Computed properties of La9Co2NiBi3 (P-3m1)

This crystal was built from La3CoBi (P4/mbm) by replacing 33.3% of the Co by Ni in an ordered pattern.

Method
Structure relaxed by r2SCAN in the program VASP. Also run on that structure: N12 (VASP). Relaxed separately: PBEsol (VASP) and the machine-learned potential MACE-MPA-0.

Computing times, on virtual CPUs of a shared Intel Xeon server
Method | k-points | One run
r2SCAN (VASP) | 5×5×3 | not given
PBEsol (VASP) | 5×5×3 | not given
N12 (VASP) | 5×5×3 | not given
MACE-MPA-0 | n/a | under 1 s on 1 CPU
PBEsol+DMFT (w2dynamics) | 6×6×4 | 12 min on 16 CPUs
One run is the wall time to compute the 15-atom cell from scratch, at fixed geometry with those k-points, plus any analysis of its bands, orbitals and charges, which differs between methods. DMFT's k-points and times are for primitive cells, which can have fewer atoms, and one run covers its bands and all the iterations of its loop.

The properties listed below are for a state with no moment on Co or Ni. N12 is a nonseparable gradient functional of the Minnesota family, fitted to molecules and solids. The density of states is a broadened average over interpolated bands, and can be 20% or more from the value at the Fermi level itself.

Structure
Trigonal, P-3m1 (No. 164), with a = 7.562 Å, c = 9.277 Å
Ni 1a (0, 0, 0)
Co 2d (2/3, 1/3, 0.336)
La 6i (0.3347, 0.1673, 0.172), 3f (0, 1/2, 1/2)
Bi 1b (0, 0, 1/2), 2d (1/3, 2/3, 0.165)

Properties
Property | Method and value
Formation energy (eV/atom) | r2SCAN gives −0.543, PBEsol gives −0.474, MACE-MPA-0 gives −0.509
Volume per atom (Å³) | r2SCAN gives 30.63, PBEsol gives 29.24, MACE-MPA-0 gives 30.11
Bulk modulus (GPa) | MACE-MPA-0 gives 40
Density of states within 0.4 eV of E_F (states/eV per atom) | r2SCAN gives 0.93, PBEsol gives 0.97, N12 gives 1.13

It has no band gap in r2SCAN. OFR2 in the program VASP has no result, as it failed a test of convergence. Dynamical mean-field theory (PBEsol+DMFT in w2dynamics; U = 7.3 eV and J = 0.88 eV on Co d; U = 8.5 eV and J = 0.93 eV on Ni d; no 4f states) describes the paramagnet at 600 K. Such results depend on U and J. The paramagnet is a Fermi liquid. It has a mass enhancement of 1.0 and no large unscreened d moment.

Stability
At 0 K, MACE-MPA-0 finds a vibration that is very soft or unstable.